Relaxed structures: In5AlN6

Biaxial strain was applied to In5AlN6 in the (0001) plane. Positive strain is tensile. Indices refer to the conventional cell of the ordered crystal (P3m1). The atoms and the rest of the lattice relaxed, so that the only stress is the imposed one.

In5AlN6 (P3m1), relaxed in PBE (Quantum ESPRESSO):
{"group": "P3m1", "cell": {"a": 3.497, "c": 17.079}, "sites": [["Al", "1a", 0, 0, 0.6637], ["In", "1a", 0, 0, 0.3381], ["In", "1a", 0, 0, 0.9945], ["In", "1c", "2/3", "1/3", 0.1663], ["In", "1c", "2/3", "1/3", 0.5098], ["In", "1c", "2/3", "1/3", 0.8226], ["N", "1a", 0, 0, 0.2105], ["N", "1a", 0, 0, 0.5535], ["N", "1a", 0, 0, 0.867], ["N", "1c", "2/3", "1/3", 0.0387], ["N", "1c", "2/3", "1/3", 0.3822], ["N", "1c", "2/3", "1/3", 0.6932]]}

In5AlN6 (P3m1), -1.5% biaxial strain in the (0001) plane, relaxed in PBE (Quantum ESPRESSO):
{"group": "P3m1", "cell": {"a": 3.445, "c": 17.253}, "sites": [["Al", "1a", 0, 0, 0.6635], ["In", "1a", 0, 0, 0.3371], ["In", "1a", 0, 0, 0.9936], ["In", "1c", "2/3", "1/3", 0.1653], ["In", "1c", "2/3", "1/3", 0.5089], ["In", "1c", "2/3", "1/3", 0.8215], ["N", "1a", 0, 0, 0.2114], ["N", "1a", 0, 0, 0.5545], ["N", "1a", 0, 0, 0.8678], ["N", "1c", "2/3", "1/3", 0.0396], ["N", "1c", "2/3", "1/3", 0.3831], ["N", "1c", "2/3", "1/3", 0.6937]]}

In5AlN6 (P3m1), -0.75% biaxial strain in the (0001) plane, relaxed in PBE (Quantum ESPRESSO):
{"group": "P3m1", "cell": {"a": 3.471, "c": 17.166}, "sites": [["Al", "1a", 0, 0, 0.6636], ["In", "1a", 0, 0, 0.3376], ["In", "1a", 0, 0, 0.994], ["In", "1c", "2/3", "1/3", 0.1658], ["In", "1c", "2/3", "1/3", 0.5093], ["In", "1c", "2/3", "1/3", 0.8221], ["N", "1a", 0, 0, 0.2109], ["N", "1a", 0, 0, 0.554], ["N", "1a", 0, 0, 0.8674], ["N", "1c", "2/3", "1/3", 0.0392], ["N", "1c", "2/3", "1/3", 0.3827], ["N", "1c", "2/3", "1/3", 0.6935]]}

In5AlN6 (P3m1), +0.75% biaxial strain in the (0001) plane, relaxed in PBE (Quantum ESPRESSO):
{"group": "P3m1", "cell": {"a": 3.524, "c": 16.991}, "sites": [["Al", "1a", 0, 0, 0.6638], ["In", "1a", 0, 0, 0.3385], ["In", "1a", 0, 0, 0.995], ["In", "1c", "2/3", "1/3", 0.1668], ["In", "1c", "2/3", "1/3", 0.5103], ["In", "1c", "2/3", "1/3", 0.8231], ["N", "1a", 0, 0, 0.21], ["N", "1a", 0, 0, 0.5529], ["N", "1a", 0, 0, 0.8666], ["N", "1c", "2/3", "1/3", 0.0383], ["N", "1c", "2/3", "1/3", 0.3818], ["N", "1c", "2/3", "1/3", 0.693]]}

In5AlN6 (P3m1), +1.5% biaxial strain in the (0001) plane, relaxed in PBE (Quantum ESPRESSO):
{"group": "P3m1", "cell": {"a": 3.55, "c": 16.901}, "sites": [["Al", "1a", 0, 0, 0.6639], ["In", "1a", 0, 0, 0.339], ["In", "1a", 0, 0, 0.9955], ["In", "1c", "2/3", "1/3", 0.1672], ["In", "1c", "2/3", "1/3", 0.5108], ["In", "1c", "2/3", "1/3", 0.8235], ["N", "1a", 0, 0, 0.2096], ["N", "1a", 0, 0, 0.5524], ["N", "1a", 0, 0, 0.8661], ["N", "1c", "2/3", "1/3", 0.0378], ["N", "1c", "2/3", "1/3", 0.3813], ["N", "1c", "2/3", "1/3", 0.6927]]}

In5AlN6 (P3m1), +1.5% biaxial strain in the (0001) plane, other dimensions held, relaxed in PBE (Quantum ESPRESSO):
{"group": "P3m1", "cell": {"a": 3.55, "c": 17.079}, "sites": [["Al", "1a", 0, 0, 0.6636], ["In", "1a", 0, 0, 0.3387], ["In", "1a", 0, 0, 0.9951], ["In", "1c", "2/3", "1/3", 0.1669], ["In", "1c", "2/3", "1/3", 0.5104], ["In", "1c", "2/3", "1/3", 0.8232], ["N", "1a", 0, 0, 0.21], ["N", "1a", 0, 0, 0.5528], ["N", "1a", 0, 0, 0.8665], ["N", "1c", "2/3", "1/3", 0.0382], ["N", "1c", "2/3", "1/3", 0.3817], ["N", "1c", "2/3", "1/3", 0.693]]}
